Relaxed structures: In3Ga2Al2As7

The amount of Te in In3Ga2Al2As7 was varied, by putting it in place of one As atom (site 3 of 7) in cells of 42 and 14 atoms. In each cell the atoms and the lattice relaxed.

Te substituting for As (site 3 of 7) in In3Ga2Al2As7 (R3m), 4.76% Te, relaxed in PBEsol (VASP):
42
Lattice="-0.0109 7.2127 0.0034 -6.2518 -3.5969 0.0034 -2.1072 1.2166 23.7296" pbc="T T T"
As -6.252 1.208 0.94
As -2.081 1.202 0.927
As -4.173 4.811 0.931
In -6.27 1.218 3.567
In -2.099 1.213 3.556
In -4.191 4.821 3.559
As -6.263 -1.19 4.519
As -4.181 2.415 4.519
As -2.104 6.019 4.513
Ga -6.262 -1.189 6.972
Ga -4.181 2.415 6.972
Ga -2.102 6.018 6.964
As -4.172 0.007 7.696
As -6.269 3.616 7.699
As -2.094 3.615 7.696
Ga -4.188 0.016 10.149
Ga -6.269 3.625 10.153
Ga -2.102 3.61 10.15
As -6.263 1.214 10.892
As -2.093 1.209 10.889
As -4.184 4.818 10.892
Al -6.101 1.12 13.32
Al -2.096 1.396 13.318
Al -4.348 4.726 13.321
As -6.259 -1.192 14.195
As -4.178 2.413 14.195
Te -2.096 6.014 14.199
In -6.276 -1.182 16.843
In -4.195 2.423 16.843
In -2.115 6.025 17.09
As -4.229 0.039 17.857
As -6.237 3.648 17.862
As -2.106 3.571 17.858
Al -4.204 0.025 20.326
Al -6.273 3.635 20.33
Al -2.113 3.609 20.327
As -6.286 1.227 21.044
As -2.107 1.207 21.041
As -4.19 4.831 21.044
In -6.279 1.223 23.698
In -4.194 4.827 23.698
In -2.117 8.425 23.698

Te substituting for As (site 3 of 7) in In3Ga2Al2As7 (R3m), 14.3% Te, relaxed in PBEsol (VASP):
14
Lattice="-2.0911 3.6219 0 2.0911 3.6219 0 -2.0911 -1.2073 -24.506" pbc="T T T"
In 0 2.415 -24.441
As -2.091 3.622 -23.481
In -2.091 3.622 -20.857
As -2.091 1.207 -19.899
Ga -2.091 1.207 -17.45
As 0 2.415 -16.711
Ga 0 2.415 -14.258
As -2.091 3.622 -13.498
Al -2.091 3.622 -11.085
Te 0 4.829 -9.862
In 0 4.829 -6.712
As 0 2.415 -5.776
Al 0 2.415 -3.298
As -2.091 3.622 -2.592
